Crystal record: CdHg5S2Te4 (P3m1)

The starting structure is that of HgTe (F-43m), with 1/3 of the Te replaced by S and 1/6 of the Hg replaced by Cd in one ordered arrangement.

How was it computed?
We optimised the atoms and lattice with plane-wave PBEsol in VASP, keeping the symmetry. For comparison we relaxed it with the machine-learned potential PET-OMat-S and r2SCAN (VASP).

Computing times, on virtual CPUs of a shared Intel Xeon server
Method | k-points | One run
PBEsol (VASP) | 7×7×1 | 2.1 min on 1 CPU
r2SCAN (VASP) | 7×7×1 | 4 min on 4 CPUs
PET-OMat-S | n/a | under 1 s on 1 CPU
One run is the wall time to compute the 12-atom cell from scratch, at fixed geometry with those k-points, plus any analysis of its bands, orbitals and charges, which differs between methods.

The formation energy's elemental references include the S8 molecule.

What does the calculation predict?
Property | PBEsol | PET-OMat-S | r2SCAN
Formation energy (eV/atom) | −0.159 | −0.165 | n/a
Volume per atom (Å³) | 31.37 | 33.45 | 32.25
Bulk modulus (GPa) | 45 | 36 | 43
Shear modulus (GPa) | 14 | 13 | 14
Debye temperature from elasticity (K) | 145 | 143 | 144
Highest TO phonon at Γ (cm⁻¹) | 256 | 244 | 258

It has no band gap in PBEsol. The hybrid HSE06 in the program VASP has no result, as it failed a test of convergence.

What is known of its stability?
At 0 K, PBEsol finds no imaginary vibration at the zone centre.

Where are the atoms?
The crystal is trigonal (P3m1). Its primitive cell in extended XYZ format, in Å:
12
Lattice="4.4585 0 0 -2.2292 3.8612 0 0 0 21.8691" pbc="T T T"
S 0 0 13.912
S 0 2.574 17.128
Cd 2.229 1.287 7.519
Te 0 0 2.599
Te 0 2.574 6.466
Te 2.229 1.287 10.31
Te 2.229 1.287 20.614
Hg 0 0 21.676
Hg 0 2.574 3.672
Hg 0 0 11.375
Hg 0 2.574 14.561
Hg 2.229 1.287 17.785

Cd has 4 Te at 2.78 to 2.79 Å.